Relaxed structures: Cs3TaO8

Biaxial strain was applied to Cs3TaO8 in the (110) plane. Positive strain is tensile. The atoms and the rest of the lattice relaxed, so that the only stress is the imposed one.

Cs3TaO8 (I-42m), -1.5% biaxial strain in the (110) plane, relaxed in r2SCAN (VASP):
{"group": "Fmm2", "cell": {"a": 10.368, "b": 10.684, "c": 8.165}, "sites": [["Cs", "4a", 0, 0, 0.4995], ["Cs", "8b", 0.25, 0.25, 0.254], ["O", "8c", 0, 0.128, 0.1792], ["O", "8c", 0, 0.1931, 0.0157], ["O", "8d", 0.1319, 0, 0.819], ["O", "8d", 0.1983, 0, 0.9829], ["Ta", "4a", 0, 0, 0.9991]]}

Cs3TaO8 (I-42m), -1.5% biaxial strain in the (110) plane, relaxed in LDA (Quantum ESPRESSO):
{"group": "Fmm2", "cell": {"a": 10.071, "b": 10.376, "c": 7.782}, "sites": [["Cs", "4a", 0, 0, 0.4993], ["Cs", "8b", 0.25, 0.25, 0.2551], ["O", "8c", 0, 0.131, 0.186], ["O", "8c", 0, 0.197, 0.0172], ["O", "8d", 0.1351, 0, 0.8117], ["O", "8d", 0.2023, 0, 0.9809], ["Ta", "4a", 0, 0, 0.9989]]}

Cs3TaO8 (I-42m), +1.5% biaxial strain in the (110) plane, relaxed in r2SCAN (VASP):
{"group": "Fmm2", "cell": {"a": 10.384, "b": 10.684, "c": 8.414}, "sites": [["Cs", "4a", 0, 0, 0.4998], ["Cs", "8b", 0.25, 0.25, 0.2543], ["O", "8c", 0, 0.1272, 0.175], ["O", "8c", 0, 0.1931, 0.0166], ["O", "8d", 0.1308, 0, 0.823], ["O", "8d", 0.1982, 0, 0.9817], ["Ta", "4a", 0, 0, 0.9991]]}

Cs3TaO8 (I-42m), +1.5% biaxial strain in the (110) plane, relaxed in LDA (Quantum ESPRESSO):
{"group": "Fmm2", "cell": {"a": 10.086, "b": 10.377, "c": 8.019}, "sites": [["Cs", "4a", 0, 0, 0.5005], ["Cs", "8b", 0.25, 0.25, 0.2443], ["O", "8c", 0, 0.1299, 0.818], ["O", "8c", 0, 0.197, 0.9812], ["O", "8d", 0.1336, 0, 0.1846], ["O", "8d", 0.2021, 0, 0.0211], ["Ta", "4a", 0, 0, 0.0012]]}

Cs3TaO8 (I-42m), +3% biaxial strain in the (110) plane, relaxed in r2SCAN (VASP):
{"group": "Fmm2", "cell": {"a": 10.258, "b": 10.842, "c": 8.538}, "sites": [["Cs", "4a", 0, 0, 0.4999], ["Cs", "8b", 0.25, 0.25, 0.2584], ["O", "8c", 0, 0.1252, 0.1719], ["O", "8c", 0, 0.1905, 0.016], ["O", "8d", 0.1321, 0, 0.8242], ["O", "8d", 0.2003, 0, 0.9805], ["Ta", "4a", 0, 0, 0.9983]]}

Cs3TaO8 (I-42m), +3% biaxial strain in the (110) plane, relaxed in LDA (Quantum ESPRESSO):
{"group": "Fmm2", "cell": {"a": 9.963, "b": 10.531, "c": 8.137}, "sites": [["Cs", "4a", 0, 0, 0.5006], ["Cs", "8b", 0.25, 0.25, 0.2383], ["O", "8c", 0, 0.1277, 0.8214], ["O", "8c", 0, 0.1944, 0.9819], ["O", "8d", 0.1347, 0, 0.184], ["O", "8d", 0.2043, 0, 0.023], ["Ta", "4a", 0, 0, 0.0023]]}

Cs3TaO8 (I-42m), +3% biaxial strain in the (110) plane, other dimensions held, relaxed in r2SCAN (VASP):
{"group": "Fmm2", "cell": {"a": 10.526, "b": 10.842, "c": 8.538}, "sites": [["Cs", "4a", 0, 0, 0.4994], ["Cs", "8b", 0.25, 0.25, 0.2542], ["O", "8c", 0, 0.1257, 0.1729], ["O", "8c", 0, 0.1905, 0.0166], ["O", "8d", 0.1293, 0, 0.8253], ["O", "8d", 0.1958, 0, 0.9816], ["Ta", "4a", 0, 0, 0.9992]]}

Cs3TaO8 (I-42m), +3% biaxial strain in the (110) plane, other dimensions held, relaxed in LDA (Quantum ESPRESSO):
{"group": "Fmm2", "cell": {"a": 10.224, "b": 10.531, "c": 8.137}, "sites": [["Cs", "4a", 0, 0, 0.5007], ["Cs", "8b", 0.25, 0.25, 0.2436], ["O", "8c", 0, 0.1283, 0.8202], ["O", "8c", 0, 0.1944, 0.9812], ["O", "8d", 0.1319, 0, 0.1826], ["O", "8d", 0.1998, 0, 0.0215], ["Ta", "4a", 0, 0, 0.0012]]}
